Crystal record: Ta3Mo3Pt2 (R32)

This crystal was derived from Mo3Pt (Pm-3n) by replacing 50% of the Mo by Ta in an ordered pattern.

How was it computed?
We optimised the atoms and lattice with plane-wave PBEsol, keeping the symmetry. For comparison we relaxed it with the hybrid HSE06 and the machine-learned potential PET-MAD-S 1.6.

Computing times, on virtual CPUs of a shared AMD EPYC server
Method | k-points | One run
PBEsol | 8×8×8 | 1.9 min on 1 CPU
r2SCAN | 8×8×8 | 83 s on 1 CPU
HSE06 | 7×7×7 | 3 min on 8 CPUs
PET-MAD-S 1.6 | n/a | under 1 s on 1 CPU
PBEsol+DMFT (w2dynamics) | 8×8×8 | not given
One run is the wall time to compute the 8-atom cell from scratch, at fixed geometry with those k-points, plus any analysis of its bands, orbitals and charges, which differs between methods. DMFT's k-points and times are for primitive cells, which can have fewer atoms, and one run covers its bands and all the iterations of its loop.

HSE06 tends to make a metal's bands too wide and its moments too large, so a GGA is often nearer to measurement. The density of states is a broadened average over interpolated bands, and can be 20% or more from the value at the Fermi level itself.

Where are the atoms?
data_Ta3Mo3Pt2
_symmetry_space_group_name_H-M 'R32'
_symmetry_Int_Tables_number 155
_cell_length_a 7.127
_cell_length_b 7.127
_cell_length_c 8.772
_cell_angle_alpha 90
_cell_angle_beta 90
_cell_angle_gamma 120
loop_
_atom_site_label
_atom_site_fract_x
_atom_site_fract_y
_atom_site_fract_z
Mo1 0 0.7585 0
Ta1 0 0.2577 0.5
Pt1 0 0 0.2604

What does the calculation predict?
Property | PBEsol | HSE06 | PET-MAD-S 1.6
Formation energy (eV/atom) | −0.321 | −0.352 | −0.313
Volume per atom (Å³) | 16.08 | 16.25 | 16.27
Bulk modulus (GPa) | 264 | n/a | 197
Density of states within 0.4 eV of E_F (states/eV per atom) | 1.00 | 0.75 | n/a
Shear modulus (GPa) | 109 | n/a | 74
Debye temperature from elasticity (K) | 347 | n/a | 288

It has no band gap in PBEsol, and the states at the Fermi level are mainly Mo d and Ta d. It has none in HSE06 either. Dynamical mean-field theory (PBEsol+DMFT in w2dynamics; U = 3.2 eV and J = 0.53 eV on Mo d) describes the paramagnet at 600 K. Such results depend on U and J. The paramagnet is a Fermi liquid. It has a mass enhancement of 1.1 and no large unscreened d moment.

What is known of its stability?
At 0 K, PBEsol finds no imaginary vibration at the zone centre.